CoPt2Ge4 (C2/m)

The starting structure is a calculated one from the Alexandria database (agm005882324).

r2SCAN: meta-GGA DFT (our DFT code), gave the structure
HSE06: hybrid DFT (our DFT code), at the r2SCAN geometry
PBEsol: plane-wave DFT (our DFT code), relaxed for itself
SevenNet-l3i5: machine-learned potential, relaxed for itself

Computing times, on virtual CPUs of a shared AMD EPYC server
Method | k-points | One run
r2SCAN (our DFT code) | 12×7×12 | 2.1 min on 2 CPUs
r2SCAN (VASP) | 12×7×12 | not given
PBEsol (our DFT code) | 12×7×12 | 68 s on 2 CPUs
r2SCAN+rVV10 (our DFT code) | 12×7×12 | 64 s on 2 CPUs
HSE06 (our DFT code) | 11×7×11 | 81 s on 16 CPUs
HSE12 (our DFT code) | 11×7×11 | 95 s on 16 CPUs
SevenNet-l3i5 | n/a | under 1 s on 1 CPU
One run is the wall time to compute the 7-atom cell from scratch, at fixed geometry with those k-points, plus any analysis of its bands, orbitals and charges, which differs between methods.

The properties listed below are for a state with no moment on Co. HSE06 tends to make a metal's bands too wide and its moments too large, so a GGA is often nearer to measurement. The density of states is a broadened average over interpolated bands, and can be 20% or more from the value at the Fermi level itself.

data_CoPt2Ge4
_symmetry_space_group_name_H-M 'C2/m'
_symmetry_Int_Tables_number 12
_cell_length_a 11.99
_cell_length_b 3.385
_cell_length_c 6.193
_cell_angle_alpha 90
_cell_angle_beta 117.15
_cell_angle_gamma 90
loop_
_atom_site_label
_atom_site_fract_x
_atom_site_fract_y
_atom_site_fract_z
Co1 0 0 0
Ge1 0.0829 0 0.4312
Ge2 0.3684 0 0.0397
Pt1 0.2577 0 0.3007

At 0 K, PBEsol finds no imaginary vibration at the zone centre, though SevenNet-l3i5 finds it unstable, with imaginary vibration in a supercell of 14 atoms (down to 54i cm⁻¹).

Property | r2SCAN | HSE06 | PBEsol | SevenNet-l3i5
Formation energy (eV/atom) | −0.272 | n/a | −0.375 | −0.321
Volume per atom (Å³) | 15.98 | n/a | 15.69 | 16.28
Bulk modulus (GPa) | n/a | n/a | 145 | 127
Density of states at E_F (states/eV per atom) | 0.32 | 0.24 | 0.32 | n/a
Shear modulus (GPa) | n/a | n/a | 70 | 32
Debye temperature from elasticity (K) | n/a | n/a | 331 | 229

It has no band gap in r2SCAN, and the states at the Fermi level are mainly Ge p and Co d. It has none in HSE06 or HSE12 either.